Relaxed structures: RbLiH2Br2Cl2

A uniaxial stress strained RbLiH2Br2Cl2 along [010]. Positive strain is tensile. Indices refer to the conventional cell of the ordered crystal (C2). The atoms and the rest of the lattice relaxed, so that the only stress is the imposed one.

RbLiH2Br2Cl2 (C2), relaxed in HSE06 (VASP):
{"group": "C2", "cell": {"a": 10.532, "b": 8.282, "c": 5.91, "beta": 123.28}, "sites": [["Br", "4c", 0.1819, 0.3625, 0.3998], ["Cl", "4c", 0.1671, 0.6226, 0.9435], ["H", "4c", 0.1648, 0.5196, 0.122], ["Li", "2b", 0, 0.4775, 0.5], ["Rb", "2a", 0, 0.013, 0]]}

RbLiH2Br2Cl2 (C2), relaxed in PBEsol (VASP):
{"group": "C2", "cell": {"a": 10.277, "b": 7.884, "c": 5.845, "beta": 123.24}, "sites": [["Br", "4c", 0.1814, 0.361, 0.393], ["Cl", "4c", 0.1706, 0.6289, 0.9491], ["H", "4c", 0.1669, 0.5111, 0.1383], ["Li", "2b", 0, 0.4982, 0.5], ["Rb", "2a", 0, 0.9998, 0]]}

RbLiH2Br2Cl2 (C2), relaxed in r2SCAN (VASP):
{"group": "C2", "cell": {"a": 10.34, "b": 7.988, "c": 5.881, "beta": 123.01}, "sites": [["Br", "4c", 0.1818, 0.3602, 0.3947], ["Cl", "4c", 0.1681, 0.6277, 0.9463], ["H", "4c", 0.1649, 0.5163, 0.129], ["Li", "2b", 0, 0.4894, 0.5], ["Rb", "2a", 0, 0.0022, 0]]}

RbLiH2Br2Cl2 (C2), -2.4% uniaxial strain along [010], relaxed in HSE06 (VASP):
{"group": "C2", "cell": {"a": 10.593, "b": 8.093, "c": 5.952, "beta": 123.33}, "sites": [["Br", "4c", 0.1802, 0.3623, 0.3987], ["Cl", "4c", 0.1685, 0.6239, 0.9442], ["H", "4c", 0.1648, 0.5199, 0.1221], ["Li", "2b", 0, 0.479, 0.5], ["Rb", "2a", 0, 0.0089, 0]]}

RbLiH2Br2Cl2 (C2), -2.4% uniaxial strain along [010], relaxed in PBEsol (VASP):
{"group": "C2", "cell": {"a": 10.346, "b": 7.698, "c": 5.891, "beta": 123.35}, "sites": [["Br", "4c", 0.1809, 0.3609, 0.3934], ["Cl", "4c", 0.1718, 0.6296, 0.949], ["H", "4c", 0.1673, 0.5112, 0.1386], ["Li", "2b", 0, 0.4989, 0.5], ["Rb", "2a", 0, 0.9976, 0]]}

RbLiH2Br2Cl2 (C2), -2.4% uniaxial strain along [010], relaxed in r2SCAN (VASP):
{"group": "C2", "cell": {"a": 10.418, "b": 7.805, "c": 5.928, "beta": 123.19}, "sites": [["Br", "4c", 0.1807, 0.3604, 0.3946], ["Cl", "4c", 0.1699, 0.6283, 0.947], ["H", "4c", 0.1655, 0.5163, 0.1295], ["Li", "2b", 0, 0.4902, 0.5], ["Rb", "2a", 0, 0.9997, 0]]}

RbLiH2Br2Cl2 (C2), -1.2% uniaxial strain along [010], relaxed in HSE06 (VASP):
{"group": "C2", "cell": {"a": 10.584, "b": 8.192, "c": 5.939, "beta": 123.49}, "sites": [["Br", "4c", 0.1814, 0.3618, 0.4004], ["Cl", "4c", 0.1675, 0.6235, 0.9426], ["H", "4c", 0.1646, 0.5206, 0.1208], ["Li", "2b", 0, 0.4755, 0.5], ["Rb", "2a", 0, 0.0125, 0]]}

RbLiH2Br2Cl2 (C2), -1.2% uniaxial strain along [010], relaxed in PBEsol (VASP):
{"group": "C2", "cell": {"a": 10.309, "b": 7.792, "c": 5.867, "beta": 123.29}, "sites": [["Br", "4c", 0.1812, 0.3609, 0.3932], ["Cl", "4c", 0.1712, 0.6293, 0.9491], ["H", "4c", 0.1671, 0.5111, 0.1384], ["Li", "2b", 0, 0.4986, 0.5], ["Rb", "2a", 0, 0.9987, 0]]}

RbLiH2Br2Cl2 (C2), -1.2% uniaxial strain along [010], relaxed in r2SCAN (VASP):
{"group": "C2", "cell": {"a": 10.373, "b": 7.901, "c": 5.905, "beta": 123.1}, "sites": [["Br", "4c", 0.1812, 0.3602, 0.3947], ["Cl", "4c", 0.1691, 0.628, 0.9469], ["H", "4c", 0.1653, 0.5162, 0.1293], ["Li", "2b", 0, 0.4902, 0.5], ["Rb", "2a", 0, 0.0009, 0]]}

RbLiH2Br2Cl2 (C2), +1.2% uniaxial strain along [010], relaxed in HSE06 (VASP):
{"group": "C2", "cell": {"a": 10.514, "b": 8.391, "c": 5.89, "beta": 123.35}, "sites": [["Br", "4c", 0.1828, 0.3629, 0.401], ["Cl", "4c", 0.1667, 0.6213, 0.9432], ["H", "4c", 0.165, 0.5192, 0.1221], ["Li", "2b", 0, 0.4766, 0.5], ["Rb", "2a", 0, 0.0167, 0]]}

RbLiH2Br2Cl2 (C2), +1.2% uniaxial strain along [010], relaxed in PBEsol (VASP):
{"group": "C2", "cell": {"a": 10.246, "b": 7.981, "c": 5.822, "beta": 123.21}, "sites": [["Br", "4c", 0.1818, 0.3611, 0.3928], ["Cl", "4c", 0.1701, 0.6284, 0.9491], ["H", "4c", 0.1668, 0.5111, 0.138], ["Li", "2b", 0, 0.4976, 0.5], ["Rb", "2a", 0, 0.0012, 0]]}

RbLiH2Br2Cl2 (C2), +1.2% uniaxial strain along [010], relaxed in r2SCAN (VASP):
{"group": "C2", "cell": {"a": 10.324, "b": 8.093, "c": 5.855, "beta": 123.02}, "sites": [["Br", "4c", 0.1824, 0.3604, 0.3947], ["Cl", "4c", 0.167, 0.6274, 0.9452], ["H", "4c", 0.1646, 0.5168, 0.1281], ["Li", "2b", 0, 0.4868, 0.5], ["Rb", "2a", 0, 0.0041, 0]]}

RbLiH2Br2Cl2 (C2), +2.4% uniaxial strain along [010], relaxed in HSE06 (VASP):
{"group": "C2", "cell": {"a": 10.499, "b": 8.491, "c": 5.873, "beta": 123.41}, "sites": [["Br", "4c", 0.1837, 0.3633, 0.4023], ["Cl", "4c", 0.1663, 0.62, 0.9431], ["H", "4c", 0.1652, 0.5185, 0.1224], ["Li", "2b", 0, 0.4759, 0.5], ["Rb", "2a", 0, 0.0205, 0]]}

RbLiH2Br2Cl2 (C2), +2.4% uniaxial strain along [010], relaxed in PBEsol (VASP):
{"group": "C2", "cell": {"a": 10.22, "b": 8.076, "c": 5.8, "beta": 123.18}, "sites": [["Br", "4c", 0.1821, 0.3614, 0.3927], ["Cl", "4c", 0.1696, 0.6278, 0.9491], ["H", "4c", 0.1668, 0.511, 0.1378], ["Li", "2b", 0, 0.4969, 0.5], ["Rb", "2a", 0, 0.0028, 0]]}

RbLiH2Br2Cl2 (C2), +2.4% uniaxial strain along [010], relaxed in r2SCAN (VASP):
{"group": "C2", "cell": {"a": 10.275, "b": 8.189, "c": 5.835, "beta": 122.9}, "sites": [["Br", "4c", 0.1822, 0.3605, 0.3946], ["Cl", "4c", 0.1672, 0.6263, 0.9468], ["H", "4c", 0.1647, 0.5155, 0.1288], ["Li", "2b", 0, 0.4908, 0.5], ["Rb", "2a", 0, 0.0047, 0]]}

RbLiH2Br2Cl2 (C2), +2.4% uniaxial strain along [010], other dimensions held, relaxed in HSE06 (VASP):
{"group": "C2", "cell": {"a": 10.535, "b": 8.491, "c": 5.91, "beta": 123.31}, "sites": [["Br", "4c", 0.1834, 0.3643, 0.4025], ["Cl", "4c", 0.1666, 0.6189, 0.9439], ["H", "4c", 0.1652, 0.5182, 0.1225], ["Li", "2b", 0, 0.4762, 0.5], ["Rb", "2a", 0, 0.021, 0]]}

RbLiH2Br2Cl2 (C2), +2.4% uniaxial strain along [010], other dimensions held, relaxed in PBEsol (VASP):
{"group": "C2", "cell": {"a": 10.277, "b": 8.076, "c": 5.845, "beta": 123.24}, "sites": [["Br", "4c", 0.182, 0.3626, 0.3926], ["Cl", "4c", 0.1698, 0.6266, 0.9491], ["H", "4c", 0.1669, 0.511, 0.1374], ["Li", "2b", 0, 0.4964, 0.5], ["Rb", "2a", 0, 0.0033, 0]]}

RbLiH2Br2Cl2 (C2), +2.4% uniaxial strain along [010], other dimensions held, relaxed in r2SCAN (VASP):
{"group": "C2", "cell": {"a": 10.347, "b": 8.189, "c": 5.88, "beta": 123.06}, "sites": [["Br", "4c", 0.1825, 0.3617, 0.3947], ["Cl", "4c", 0.1668, 0.6256, 0.9455], ["H", "4c", 0.1646, 0.5165, 0.1274], ["Li", "2b", 0, 0.4862, 0.5], ["Rb", "2a", 0, 0.0063, 0]]}
